Crystal record: PrRhCoTl4 (Pnma)

The starting structure is that of NdRh2Sn4 (Pnma), with Nd replaced by Pr, the Rh on one of its sites replaced by Co, and Sn replaced by Tl.

VASP relaxed the atoms and the lattice in PBE, with PBE PAW potentials (Co, Rh_pv, Pr_3, Tl_d), a 520 eV cutoff, Gaussian smearing of 0.1 eV and 2×6×4 k-points along the computed cell's own vectors. The spins are collinear and spin–orbit coupling is left out, so no moment has an orbital part. An atom's moment is the part within a sphere round it, so the atoms' moments needn't add up to the cell's. In a test, such moments on V to Ni lay typically 0.2 to 0.4 μB from measured ordered moments. In a test, a search of spin orders like the one below ended with antiparallel spins for three in four known antiferromagnets, and with parallel ones for seven in eight ferromagnets.

Computing times, on virtual CPUs of a shared Intel Xeon server
Method | k-points | Work | Runs | Total CPU time
PBE (VASP) | 2×6×4 | 1 cell of 28 atoms, relaxed | 7 | 24 h
A total includes any relaxation, mostly from another method's geometry, and further runs for band edges, spin states, other properties or references, whose cells and meshes can differ.

The 4f electrons of Pr are frozen in the core, as in Pr³⁺, so no computed moment includes theirs. By Hund's rules the free ion has 3.2 μB, from spin and orbit together, and a crystal's field can lower that. The PBE formation energy is against the pure elements, each relaxed by the same method, and has no fitted corrections. In a test on known compounds, such values lay typically 0.05 eV per atom from measured enthalpies, and over 0.18 in one case of ten. It doesn't show whether the crystal is stable against other compounds.

The crystal is orthorhombic (Pnma). Its 28-atom cell in JSON:
{"lattice_angstrom": [[19.0961, 0.0, 0.0], [0.0, 4.5375, 0.0], [0.0, 0.0, 7.3453]], "species": ["Co", "Co", "Co", "Co", "Rh", "Rh", "Rh", "Rh", "Pr", "Pr", "Pr", "Pr", "Tl", "Tl", "Tl", "Tl", "Tl", "Tl", "Tl", "Tl", "Tl", "Tl", "Tl", "Tl", "Tl", "Tl", "Tl", "Tl"], "fractional": [[0.7822, 0.25, 0.547], [0.2822, 0.25, 0.953], [0.7178, 0.75, 0.047], [0.2178, 0.75, 0.453], [0.0434, 0.25, 0.748], [0.4566, 0.75, 0.248], [0.5434, 0.25, 0.752], [0.9566, 0.75, 0.252], [0.8608, 0.25, 0.0406], [0.1392, 0.75, 0.9594], [0.6392, 0.75, 0.5406], [0.3608, 0.25, 0.4594], [0.1957, 0.25, 0.2495], [0.5752, 0.75, 0.0154], [0.8118, 0.75, 0.3343], [0.0339, 0.25, 0.1474], [0.3118, 0.75, 0.1657], [0.9248, 0.25, 0.5154], [0.9661, 0.75, 0.8526], [0.5339, 0.25, 0.3526], [0.1882, 0.25, 0.6657], [0.0752, 0.75, 0.4846], [0.8043, 0.75, 0.7505], [0.4248, 0.25, 0.9846], [0.3043, 0.75, 0.7495], [0.4661, 0.75, 0.6474], [0.6957, 0.25, 0.2505], [0.6882, 0.25, 0.8343]]}

Spin moments in μB, without the 4f electrons of Pr, in the same order of atoms:
PBE: 0.85 0.85 −0.85 −0.85 0.00 0.00 0.00 0.00 −0.02 0.02 0.02 −0.02 0.01 0.00 −0.01 0.00 −0.01 0.00 0.00 0.00 0.01 0.00 −0.01 0.00 −0.01 0.00 0.01 0.01

Property | Method and value
Net spin moment of the 28-atom cell, without the 4f electrons of Pr | PBE gives 0.00 μB
Formation energy | PBE gives 0.004 eV/atom
Volume | PBE gives 22.73 Å³ per atom

In PBE the state given has antiparallel spins that cancel, and no gap or one of under 0.1 eV. Its spins started with sizes of 2.5 μB on Co. The crystal was first relaxed from a start with parallel spins, and two other patterns of signs were then tried at that geometry. The lower lay 7 meV per atom of Co below the first state, so it was relaxed in its turn and is the one given. The first had parallel spins, with a net moment of 2.35 μB for this cell. So small a difference leaves the true order open. The relaxation kept the symmetry of the atoms and their starting spins. Any distortions of under 0.02 Å were then averaged out.